Crystal record: MgAuSb (P63mc)

The starting structure is a calculated one from the Open Quantum Materials Database.

Method
Structure relaxed by PBEsol in the program VASP. Also run on that structure: the hybrid HSE06 (VASP). Relaxed separately: the machine-learned potential MACE-MPA-0.

Computing times, on virtual CPUs of a shared Intel Xeon server
Method | k-points | One run
PBEsol (VASP) | 9×9×5 | 36 s on 1 CPU
r2SCAN (VASP) | 9×9×5 | 3.7 min on 1 CPU
OFR2 (VASP) | 9×9×5 | 2.9 min on 1 CPU
HSE06 (VASP) | 8×8×4 | 6.8 min on 12 CPUs
HSE03 (VASP) | 8×8×4 | 6.6 min on 12 CPUs
MACE-MPA-0 | n/a | under 1 s on 1 CPU
One run is the wall time to compute the 6-atom cell from scratch, at fixed geometry with those k-points, plus any analysis of its bands, orbitals and charges, which differs between methods. HSE06 (VASP) takes its exact exchange from every second k-point along each axis. HSE03 (VASP) takes its exact exchange from every second k-point along each axis.

HSE06 tends to make a metal's bands too wide and its moments too large, so a GGA is often nearer to measurement. The density of states is a broadened average over interpolated bands, and can be 20% or more from the value at the Fermi level itself.

Structure
The crystal is hexagonal (P63mc). Its primitive cell in JSON:
{"lattice_angstrom": [[4.4849, 0.0, 0.0], [-2.2424, 3.884, 0.0], [0.0, 0.0, 7.6643]], "species": ["Mg", "Mg", "Sb", "Sb", "Au", "Au"], "fractional": [[0.0, 0.0, 0.0019], [0.0, 0.0, 0.5019], [0.3333, 0.6667, 0.7604], [0.6667, 0.3333, 0.2604], [0.3333, 0.6667, 0.1215], [0.6667, 0.3333, 0.6215]]}

Properties
Property | PBEsol | HSE06 | MACE-MPA-0
Formation energy (eV/atom) | −0.355 | n/a | −0.339
Volume per atom (Å³) | 22.25 | n/a | 23.39
Bulk modulus (GPa) | 69 | n/a | 50
Density of states at E_F (states/eV per atom) | 0.23 | 0.16 | n/a
Shear modulus (GPa) | 17 | n/a | 10
Debye temperature from elasticity (K) | 168 | n/a | 132
Highest phonon at Γ (cm⁻¹) | 211 | n/a | 182

It has no band gap in PBEsol. It has none in HSE06 or HSE03 either.

Stability
At 0 K, PBEsol finds no imaginary vibration at the zone centre.